Relaxed structures: Cd4Zn2S3Se3

In Cd4Zn2S3Se3, every Zn atom was replaced by Be, Mg, Hg or Pb. Each began in the structure of Cd4Zn2S3Se3, and the atoms and the lattice relaxed within its symmetry.

Cd4Zn2S3Se3 (P3m1), relaxed in LDA (CP2K):
{"group": "P3m1", "cell": {"a": 4.055, "c": 20.2}, "sites": [["Cd", "1a", 0, 0, 0.4995], ["Cd", "1c", "2/3", "1/3", 0.3314], ["Cd", "1c", "2/3", "1/3", 0.6668], ["Cd", "1c", "2/3", "1/3", 0.993], ["S", "1a", 0, 0, 0.3754], ["S", "1c", "2/3", "1/3", 0.5432], ["S", "1c", "2/3", "1/3", 0.8687], ["Se", "1a", 0, 0, 0.0455], ["Se", "1a", 0, 0, 0.7189], ["Se", "1c", "2/3", "1/3", 0.2021], ["Zn", "1a", 0, 0, 0.1652], ["Zn", "1a", 0, 0, 0.8387]]}

Cd4Pb2S3Se3 (P3m1), unstable to distortion according to a learned potential, relaxed in LDA (CP2K):
{"group": "P3m1", "cell": {"a": 4.206, "c": 22.371}, "sites": [["Cd", "1a", 0, 0, 0.501], ["Cd", "1c", "2/3", "1/3", 0.3558], ["Cd", "1c", "2/3", "1/3", 0.6456], ["Cd", "1c", "2/3", "1/3", 0.9933], ["Pb", "1a", 0, 0, 0.1725], ["Pb", "1a", 0, 0, 0.8242], ["S", "1a", 0, 0, 0.3864], ["S", "1c", "2/3", "1/3", 0.5315], ["S", "1c", "2/3", "1/3", 0.8799], ["Se", "1a", 0, 0, 0.0348], ["Se", "1a", 0, 0, 0.6868], ["Se", "1c", "2/3", "1/3", 0.2365]]}
